Trigonal TaNb2C3 from first principles

This crystal was derived from TaNb2N3 (P-3m1; itself made from NbN by substitution) by replacing N by C.

PBE: plane-wave DFT (VASP), gave the structure
SevenNet-0: machine-learned potential, relaxed for itself

Computing times, on virtual CPUs of a shared server
Method | k-points | One run
PBE (VASP) | 14×14×5 | 2.3 min on 1 CPU
LAK (VASP) | 14×14×5 | 9.5 min on 1 CPU
SevenNet-0 | n/a | under 1 s on 1 CPU
One run is the wall time to compute the 6-atom cell from scratch, at fixed geometry with those k-points, plus any analysis of its bands, orbitals and charges, which differs between methods.

The density of states is a broadened average over interpolated bands, and can be 20% or more from the value at the Fermi level itself. The formation energy's elemental references include diamond-cubic C.

data_TaNb2C3
_symmetry_space_group_name_H-M 'P-3m1'
_symmetry_Int_Tables_number 164
_cell_length_a 3.168
_cell_length_b 3.168
_cell_length_c 7.768
_cell_angle_alpha 90
_cell_angle_beta 90
_cell_angle_gamma 120
loop_
_atom_site_label
_atom_site_fract_x
_atom_site_fract_y
_atom_site_fract_z
C1 0.3333 0.6667 0.3353
C2 0 0 0
Nb1 0.6667 0.3333 0.1656
Ta1 0 0 0.5

Property | Method and value
Formation energy (eV/atom) | PBE gives −0.632, SevenNet-0 gives −0.569
Volume per atom (Å³) | PBE gives 11.25, SevenNet-0 gives 11.38
Bulk modulus (GPa) | SevenNet-0 gives 295
Density of states at E_F (states/eV per atom) | PBE gives 0.34

It has no band gap in PBE, and the states at the Fermi level are mainly Nb d and Ta d.

A sample of this composition has been made, with a cell that fits Fm-3m (Demirskyi et al., 2022).

At 0 K, SevenNet-0 finds no imaginary vibration in a supercell of 24 atoms.